Nb2Ru5Al (Pmmm)

This crystal was modelled from Nb2Ru5Co (Pmmm; itself made from NbRu3 by substitution) by replacing Co by Al.

Method
VASP relaxed the cell in r2SCAN, with PBE PAW potentials (Al, Nb_sv, Ru_pv), a 450 eV cutoff, Gaussian smearing of 0.1 eV. A copy was also relaxed with PBEsol (VASP) and the machine-learned potential PET-OMat-S.

Computing times, on virtual CPUs of a shared Intel Xeon server
Method | k-points | One run
r2SCAN (VASP) | 11×10×5 | not given
r2SCAN (GPAW) | 11×10×5 | 9.2 min on 8 CPUs
PBEsol (VASP) | 11×10×5 | not given
PET-OMat-S | n/a | under 1 s on 1 CPU
One run is the wall time to compute the 8-atom cell from scratch, at fixed geometry with those k-points, plus any analysis of its bands, orbitals and charges, which differs between methods.

The density of states is a broadened average over interpolated bands, and can be 20% or more from the value at the Fermi level itself.

Structure
The crystal is orthorhombic (Pmmm). Its primitive cell in POSCAR format:
Nb2Ru5Al
1.0
4.0443 0 0
0 3.5456 0
0 0 8.1894
Al Nb Ru
1 2 5
Direct
0.5 0 0
0 0 0.7384
0 0 0.2616
0.5 0.5 0.7468
0 0.5 0
0.5 0.5 0.2532
0.5 0 0.5
0 0.5 0.5

Properties
Method | Formation energy (eV/atom) | Volume per atom (Å³) | Bulk modulus (GPa) | Density of states at E_F (states/eV per atom)
r2SCAN | −0.296 | 14.68 | n/a | 0.85
PBEsol | −0.248 | 14.42 | n/a | 0.89
PET-OMat-S | −0.250 | 14.96 | 230 | n/a

It has no band gap in r2SCAN, and the states at the Fermi level are mainly Ru d.

Stability
At 0 K, PET-OMat-S finds no imaginary vibration in a supercell of 32 atoms.